Relaxed structures: LaAlTa2O8

In LaAlTa2O8, a fraction x of the Ta atoms was replaced by Nb. Every composition used one cell of 12 atoms with 2 of these sites, and the atoms and the lattice relaxed.

LaAlTa2O8 (P2), relaxed in HSE06 (VASP):
{"group": "P2", "cell": {"a": 4.935, "b": 5.679, "c": 5.177, "beta": 92.94}, "sites": [["Al", "1b", 0, 0.1745, 0.5], ["La", "1a", 0, 0.7941, 0], ["O", "2e", 0.2298, 0.1392, 0.8126], ["O", "2e", 0.2383, 0.9014, 0.3861], ["O", "2e", 0.2522, 0.3867, 0.3095], ["O", "2e", 0.3295, 0.5938, 0.8095], ["Ta", "1c", 0.5, 0.3134, 0], ["Ta", "1d", 0.5, 0.6756, 0.5]]}

LaAlTa2O8 (P2), relaxed in r2SCAN (VASP):
{"group": "P2", "cell": {"a": 4.944, "b": 5.679, "c": 5.187, "beta": 92.84}, "sites": [["Al", "1b", 0, 0.1749, 0.5], ["La", "1a", 0, 0.7921, 0], ["O", "2e", 0.2297, 0.1377, 0.8117], ["O", "2e", 0.2376, 0.9041, 0.3857], ["O", "2e", 0.2495, 0.3868, 0.3099], ["O", "2e", 0.3302, 0.5933, 0.8092], ["Ta", "1c", 0.5, 0.3115, 0], ["Ta", "1d", 0.5, 0.6777, 0.5]]}

LaAlTaNbO8 (P2), relaxed in PBEsol (VASP):
{"group": "P2", "cell": {"a": 4.942, "b": 5.68, "c": 5.137, "beta": 92.41}, "sites": [["Al", "1b", 0, 0.1817, 0.5], ["La", "1a", 0, 0.7913, 0], ["Nb", "1d", 0.5, 0.6823, 0.5], ["O", "2e", 0.2298, 0.1355, 0.8117], ["O", "2e", 0.2388, 0.9041, 0.3837], ["O", "2e", 0.248, 0.3864, 0.3076], ["O", "2e", 0.3295, 0.5914, 0.8081], ["Ta", "1c", 0.5, 0.31, 0]]}

LaAlTaNbO8 (P2), relaxed in r2SCAN (VASP):
{"group": "P2", "cell": {"a": 4.949, "b": 5.703, "c": 5.153, "beta": 92.25}, "sites": [["Al", "1b", 0, 0.183, 0.5], ["La", "1a", 0, 0.7903, 0], ["Nb", "1d", 0.5, 0.6852, 0.5], ["O", "2e", 0.2317, 0.136, 0.8109], ["O", "2e", 0.2384, 0.9042, 0.3841], ["O", "2e", 0.245, 0.3845, 0.3072], ["O", "2e", 0.3322, 0.5914, 0.8076], ["Ta", "1c", 0.5, 0.3094, 0]]}

LaAlNb2O8 (P2), unstable to distortion according to a learned potential, relaxed in PBEsol (VASP):
{"group": "P2", "cell": {"a": 4.952, "b": 5.639, "c": 5.136, "beta": 92.53}, "sites": [["Al", "1b", 0, 0.1814, 0.5], ["La", "1a", 0, 0.7846, 0], ["Nb", "1c", 0.5, 0.3062, 0], ["Nb", "1d", 0.5, 0.683, 0.5], ["O", "2e", 0.2311, 0.135, 0.813], ["O", "2e", 0.2381, 0.907, 0.3829], ["O", "2e", 0.2456, 0.3894, 0.3079], ["O", "2e", 0.3311, 0.5909, 0.8073]]}

LaAlNb2O8 (P2), unstable to distortion according to a learned potential, relaxed in r2SCAN (VASP):
{"group": "P2", "cell": {"a": 4.961, "b": 5.664, "c": 5.155, "beta": 92.37}, "sites": [["Al", "1b", 0, 0.1826, 0.5], ["La", "1a", 0, 0.7832, 0], ["Nb", "1c", 0.5, 0.3054, 0], ["Nb", "1d", 0.5, 0.6861, 0.5], ["O", "2e", 0.2327, 0.1354, 0.8121], ["O", "2e", 0.2377, 0.9071, 0.3832], ["O", "2e", 0.2425, 0.3876, 0.3079], ["O", "2e", 0.3339, 0.5913, 0.8067]]}
